Relaxed structures: LiLuNiGe

In LiLuNiGe, every Ni atom was replaced by Pd or Pt. Each began in the structure of LiLuNiGe, and the atoms and the lattice relaxed within its symmetry.

LiLuNiGe (F-43m), relaxed in PBEsol (GPAW):
{"group": "F-43m", "cell": {"a": 6.137}, "sites": [["Ge", "4d", 0.25, 0.25, 0.75], ["Li", "4a", 0, 0, 0], ["Lu", "4c", 0.25, 0.25, 0.25], ["Ni", "4b", 0, 0, 0.5]]}

LiLuNiGe (F-43m), relaxed in optB86b-vdW (VASP):
{"group": "F-43m", "cell": {"a": 6.186}, "sites": [["Ge", "4d", 0.25, 0.25, 0.75], ["Li", "4a", 0, 0, 0], ["Lu", "4c", 0.25, 0.25, 0.25], ["Ni", "4b", 0, 0, 0.5]]}

LiLuNiGe (F-43m), relaxed in MS1 (VASP):
{"group": "F-43m", "cell": {"a": 6.14}, "sites": [["Ge", "4d", 0.25, 0.25, 0.75], ["Li", "4a", 0, 0, 0], ["Lu", "4c", 0.25, 0.25, 0.25], ["Ni", "4b", 0, 0, 0.5]]}

LiLuNiGe (F-43m), relaxed in HSEsol (VASP):
{"group": "F-43m", "cell": {"a": 6.128}, "sites": [["Ge", "4d", 0.25, 0.25, 0.75], ["Li", "4a", 0, 0, 0], ["Lu", "4c", 0.25, 0.25, 0.25], ["Ni", "4b", 0, 0, 0.5]]}

LiLuPdGe (F-43m), relaxed in PBEsol (GPAW):
{"group": "F-43m", "cell": {"a": 6.365}, "sites": [["Ge", "4d", 0.25, 0.25, 0.75], ["Li", "4a", 0, 0, 0], ["Lu", "4c", 0.25, 0.25, 0.25], ["Pd", "4b", 0, 0, 0.5]]}

LiLuPdGe (F-43m), relaxed in optB86b-vdW (VASP):
{"group": "F-43m", "cell": {"a": 6.412}, "sites": [["Ge", "4d", 0.25, 0.25, 0.75], ["Li", "4a", 0, 0, 0], ["Lu", "4c", 0.25, 0.25, 0.25], ["Pd", "4b", 0, 0, 0.5]]}

LiLuPdGe (F-43m), relaxed in MS1 (VASP):
{"group": "F-43m", "cell": {"a": 6.372}, "sites": [["Ge", "4d", 0.25, 0.25, 0.75], ["Li", "4a", 0, 0, 0], ["Lu", "4c", 0.25, 0.25, 0.25], ["Pd", "4b", 0, 0, 0.5]]}

LiLuPdGe (F-43m), relaxed in HSEsol (VASP):
{"group": "F-43m", "cell": {"a": 6.362}, "sites": [["Ge", "4d", 0.25, 0.25, 0.75], ["Li", "4a", 0, 0, 0], ["Lu", "4c", 0.25, 0.25, 0.25], ["Pd", "4b", 0, 0, 0.5]]}

LiLuPtGe (F-43m), relaxed in optB86b-vdW (VASP):
{"group": "F-43m", "cell": {"a": 6.424}, "sites": [["Ge", "4d", 0.25, 0.25, 0.75], ["Li", "4a", 0, 0, 0], ["Lu", "4c", 0.25, 0.25, 0.25], ["Pt", "4b", 0, 0, 0.5]]}

LiLuPtGe (F-43m), relaxed in r2SCAN (GPAW):
{"group": "F-43m", "cell": {"a": 6.412}, "sites": [["Ge", "4d", 0.25, 0.25, 0.75], ["Li", "4a", 0, 0, 0], ["Lu", "4c", 0.25, 0.25, 0.25], ["Pt", "4b", 0, 0, 0.5]]}

LiLuPtGe (F-43m), relaxed in MS1 (VASP):
{"group": "F-43m", "cell": {"a": 6.372}, "sites": [["Ge", "4d", 0.25, 0.25, 0.75], ["Li", "4a", 0, 0, 0], ["Lu", "4c", 0.25, 0.25, 0.25], ["Pt", "4b", 0, 0, 0.5]]}

LiLuPtGe (F-43m), relaxed in HSEsol (VASP):
{"group": "F-43m", "cell": {"a": 6.365}, "sites": [["Ge", "4d", 0.25, 0.25, 0.75], ["Li", "4a", 0, 0, 0], ["Lu", "4c", 0.25, 0.25, 0.25], ["Pt", "4b", 0, 0, 0.5]]}

LiLuPtGe (F-43m), held on the lattice of LiLuNiGe, relaxed in PBEsol (GPAW):
{"group": "F-43m", "cell": {"a": 6.137}, "sites": [["Ge", "4d", 0.25, 0.25, 0.75], ["Li", "4a", 0, 0, 0], ["Lu", "4c", 0.25, 0.25, 0.25], ["Pt", "4b", 0, 0, 0.5]]}

LiLuPtGe (F-43m), held on the lattice of LiLuNiGe, relaxed in optB86b-vdW (VASP):
{"group": "F-43m", "cell": {"a": 6.186}, "sites": [["Ge", "4d", 0.25, 0.25, 0.75], ["Li", "4a", 0, 0, 0], ["Lu", "4c", 0.25, 0.25, 0.25], ["Pt", "4b", 0, 0, 0.5]]}

LiLuPtGe (F-43m), held on the lattice of LiLuNiGe, relaxed in r2SCAN (GPAW):
{"group": "F-43m", "cell": {"a": 6.165}, "sites": [["Ge", "4d", 0.25, 0.25, 0.75], ["Li", "4a", 0, 0, 0], ["Lu", "4c", 0.25, 0.25, 0.25], ["Pt", "4b", 0, 0, 0.5]]}

LiLuPtGe (F-43m), held on the lattice of LiLuNiGe, relaxed in MS1 (VASP):
{"group": "F-43m", "cell": {"a": 6.139}, "sites": [["Ge", "4d", 0.25, 0.25, 0.75], ["Li", "4a", 0, 0, 0], ["Lu", "4c", 0.25, 0.25, 0.25], ["Pt", "4b", 0, 0, 0.5]]}

LiLuPtGe (F-43m), held on the lattice of LiLuNiGe, relaxed in HSE06 (VASP):
{"group": "F-43m", "cell": {"a": 6.194}, "sites": [["Ge", "4d", 0.25, 0.25, 0.75], ["Li", "4a", 0, 0, 0], ["Lu", "4c", 0.25, 0.25, 0.25], ["Pt", "4b", 0, 0, 0.5]]}

LiLuPtGe (F-43m), held on the lattice of LiLuNiGe, relaxed in HSEsol (VASP):
{"group": "F-43m", "cell": {"a": 6.128}, "sites": [["Ge", "4d", 0.25, 0.25, 0.75], ["Li", "4a", 0, 0, 0], ["Lu", "4c", 0.25, 0.25, 0.25], ["Pt", "4b", 0, 0, 0.5]]}
